Crystal record: HfNb2Se6 (P-31m)

This crystal was modelled from HfTe2 (P-3m1) by replacing 66.7% of the Hf by Nb in an ordered pattern, then replacing Te by Se.

How was it computed?
The geometry is from r2SCAN+D3(BJ) (our DFT code, 500 eV cutoff) under symmetry constraints. Values from the hybrid HSE06+D3(BJ) (our DFT code), rVV10 (our DFT code) and vdW-DF-cx (VASP) follow a separate relaxation.

Computing times, on virtual CPUs of a shared AMD EPYC server
Method | k-points | One run
r2SCAN+D3(BJ) (our DFT code) | 5×6×6 | 55 s on 1 CPU
r2SCAN+D3(BJ) (VASP) | 5×6×6 | not given
rVV10 (our DFT code) | 5×6×6 | 36 s on 1 CPU
vdW-DF-cx (VASP) | 5×6×6 | not given
SCAN+rVV10 (VASP) | 5×6×6 | not given
r2SCAN (VASP) | 5×6×6 | not given
HSE06+D3(BJ) (our DFT code) | 5×6×6 | 90 s on 6 CPUs
PBEsol+DMFT (w2dynamics) | 6×6×6 | not given
One run is the wall time to compute the 9-atom cell from scratch, at fixed geometry with those k-points, plus any analysis of its bands, orbitals and charges, which differs between methods. DMFT's k-points and times are for primitive cells, which can have fewer atoms, and one run covers its bands and all the iterations of its loop.

HSE06+D3(BJ) (our DFT code): In tests on layered crystals, this functional made a layer's own lattice about 1% too small, and put the layers about 3% too close. HSE06+D3(BJ) tends to make a metal's bands too wide and its moments too large, so a GGA is often nearer to measurement. The density of states is a broadened average over interpolated bands, and can be 20% or more from the value at the Fermi level itself.

Where are the atoms?
Trigonal, P-31m (No. 162), with a = 6.179 Å, c = 6.218 Å
Se 6k (0, 0.3378, 0.261)
Nb 2c (1/3, 2/3, 0)
Hf 1a (0, 0, 0)

What is known of its stability?
At 0 K, r2SCAN+D3(BJ) finds no imaginary vibration at the zone centre.

What does the calculation predict?
Property | r2SCAN+D3(BJ) | HSE06+D3(BJ) | rVV10 | vdW-DF-cx
Formation energy (eV/atom) | −1.114 | −1.077 | −0.910 | −0.973
Volume per atom (Å³) | 22.84 | 20.92 | 23.57 | 21.96
Bulk modulus (GPa) | n/a | 53 | 41 | n/a
Density of states at E_F (states/eV per atom) | 0.52 | 0.39 | 0.57 | 0.52
Shear modulus (GPa) | n/a | 42 | 25 | n/a
Highest phonon at Γ (cm⁻¹) | 278 | 299 | 257 | n/a

It has no band gap in r2SCAN+D3(BJ), and the states at the Fermi level are mainly Nb d. It has none in HSE06+D3(BJ) either. Dynamical mean-field theory (PBEsol+DMFT in w2dynamics; U = 3 eV and J = 0.48 eV on Nb d; a static U of 3 eV on Se p) describes the paramagnet at 600 K. Such results depend on U and J, and some true Mott insulators stay metals. The paramagnet is a Fermi liquid. It has a mass enhancement of 1.1 and no large unscreened d moment.